Crystal record: Mn3PdNi4 (Pmm2)

This crystal was modelled from Co3PdNi4 (Pmm2; itself made from Ni by substitution) by replacing Co by Mn.

PBEsol: plane-wave DFT, gave the structure
HSE06: hybrid DFT, at the PBEsol geometry
PET-OMat-S: machine-learned potential, relaxed for itself

Computing times, on virtual CPUs of a shared AMD EPYC server
Method | k-points | One run
PBEsol | 15×11×4 | 3.3 min on 2 CPUs
r2SCAN | 15×11×4 | 3.3 min on 2 CPUs
HSE06 | 12×9×3 | 1.8 min on 12 CPUs
PET-OMat-S | n/a | under 1 s on 1 CPU
One run is the wall time to compute the 8-atom cell from scratch, at fixed geometry with those k-points, plus any analysis of its bands, orbitals and charges, which differs between methods.

The formation energy's elemental references include antiferromagnetic fcc Mn. HSE06 tends to make a metal's bands too wide and its moments too large, so a GGA is often nearer to measurement. Bulk Mn3PdNi4 was computed with parallel spins. At its relaxed geometry under PBEsol, the lower of two antiparallel starts ends about 25 meV per magnetic atom lower, so the moment, gap and stability given are not the ground state's. A review of the runs doubts the formation energy from HSE06, as the result may owe much to the strain of another method's geometry.

data_Mn3PdNi4
_symmetry_space_group_name_H-M 'Pmm2'
_symmetry_Int_Tables_number 25
_cell_length_a 2.571
_cell_length_b 3.436
_cell_length_c 10.32
_cell_angle_alpha 90
_cell_angle_beta 90
_cell_angle_gamma 90
loop_
_atom_site_label
_atom_site_fract_x
_atom_site_fract_y
_atom_site_fract_z
Mn1 0 0 0.9838
Mn2 0.5 0.5 0.3844
Mn3 0.5 0.5 0.8642
Ni1 0 0 0.2666
Ni2 0 0 0.5062
Ni3 0.5 0.5 0.6256
Ni4 0 0 0.7429
Pd1 0.5 0.5 0.1263

Property | Method and value
Formation energy (eV/atom) | PET-OMat-S gives −0.001
Spin moment per atom (μB) | HSE06 gives 1.85
Volume per atom (Å³) | PET-OMat-S gives 12.15
Bulk modulus (GPa) | PET-OMat-S gives 147

At 0 K, PET-OMat-S finds it unstable, with imaginary vibration in a supercell of 64 atoms (down to 44i cm⁻¹).